Hf3CN2 (C2/m)

The starting structure is that of HfN (Fm-3m), with 1/3 of the N replaced by C in one ordered arrangement.

We optimised the atoms and lattice with plane-wave PBE in VASP, keeping the symmetry. For comparison we relaxed it with the machine-learned potential PET-OMAD-S.

Computing times, on virtual CPUs of a shared server
Method | k-points | One run
PBE (VASP) | 9×9×9 | 4.4 min on 6 CPUs
r2SCAN (VASP) | 9×9×9 | 5 min on 16 CPUs
PET-OMAD-S | n/a | under 1 s on 1 CPU
One run is the wall time to compute the 12-atom cell from scratch, at fixed geometry with those k-points, plus any analysis of its bands, orbitals and charges, which differs between methods.

The density of states is a broadened average over interpolated bands, and can be 20% or more from the value at the Fermi level itself. The formation energy's elemental references include diamond-cubic C.

data_Hf3CN2
_symmetry_space_group_name_H-M 'C2/m'
_symmetry_Int_Tables_number 12
_cell_length_a 10.732
_cell_length_b 3.237
_cell_length_c 9.146
_cell_angle_alpha 90
_cell_angle_beta 115.29
_cell_angle_gamma 90
loop_
_atom_site_label
_atom_site_fract_x
_atom_site_fract_y
_atom_site_fract_z
C1 0.1649 0 0.3311
N1 0.8309 0 0.1633
N2 0 0.5 0.5
N3 0 0.5 0
Hf1 0.1659 0 0.086
Hf2 0.5012 0 0.2525
Hf3 0.1694 0 0.5828

At 0 K, PET-OMAD-S finds no imaginary vibration in a supercell of 24 atoms.

Property | Method and value
Formation energy (eV/atom) | PBE gives −1.562, PET-OMAD-S gives −1.695
Volume per atom (Å³) | PBE gives 11.97, PET-OMAD-S gives 11.66
Bulk modulus (GPa) | PET-OMAD-S gives 252
Density of states within 0.4 eV of E_F (states/eV per atom) | PBE gives 0.25

It has no band gap in PBE, and the states at the Fermi level are mainly Hf d.